Ru5Pd2Si2Ge2 (P3m1)

Ru5Pd2Si2Ge2 was derived from Co5Ni2Si2Ge2 (P3m1; itself made from Co7Ge4 by substitution) by replacing Co by Ru, then replacing Ni by Pd.

Method
VASP relaxed the cell in PBEsol, with PBE PAW potentials (Si, Ge_d, Ru_pv, Pd), a 500 eV cutoff, Gaussian smearing of 0.1 eV. A copy was also relaxed with the machine-learned potential PET-OMat-S.

Computing times, on virtual CPUs of a shared Intel Xeon server
Method | k-points | One run
PBEsol (VASP) | 10×10×4 | 2.2 min on 4 CPUs
r2SCAN (VASP) | 10×10×4 | 3.4 min on 8 CPUs
PET-OMat-S | n/a | under 1 s on 1 CPU
One run is the wall time to compute the 11-atom cell from scratch, at fixed geometry with those k-points, plus any analysis of its bands, orbitals and charges, which differs between methods.

A machine-learned potential finds that this structure, once disturbed, distorts and gains at least 27 meV per atom. The density of states is a broadened average over interpolated bands, and can be 20% or more from the value at the Fermi level itself.

Structure
The crystal is trigonal (P3m1). Its primitive cell in JSON:
{"lattice_angstrom": [[4.1185, 0.0, 0.0], [-2.0592, 3.5667, 0.0], [0.0, 0.0, 10.6693]], "species": ["Si", "Si", "Ru", "Ru", "Ru", "Ru", "Ru", "Pd", "Pd", "Ge", "Ge"], "fractional": [[0.6667, 0.3333, 0.7705], [0.6667, 0.3333, 0.2842], [0.0, 0.0, 0.8746], [0.0, 0.0, 0.3705], [0.6667, 0.3333, 0.5246], [0.3333, 0.6667, 0.7463], [0.3333, 0.6667, 0.2239], [0.0, 0.0, 0.1153], [0.0, 0.0, 0.6307], [0.3333, 0.6667, 0.9859], [0.3333, 0.6667, 0.4735]]}

Properties
Formation energy (eV/atom): PBEsol gives −0.217, PET-OMat-S gives −0.184
Volume per atom (Å³): PBEsol gives 14.25, PET-OMat-S gives 14.99
Bulk modulus (GPa): PET-OMat-S gives 179
Density of states within 0.4 eV of E_F (states/eV per atom): PBEsol gives 0.70

It has no band gap in PBEsol, and the states at the Fermi level are mainly Ru d.

Stability
At 0 K, PET-OMat-S finds it unstable, with imaginary vibration in a supercell of 44 atoms (down to 34i cm⁻¹).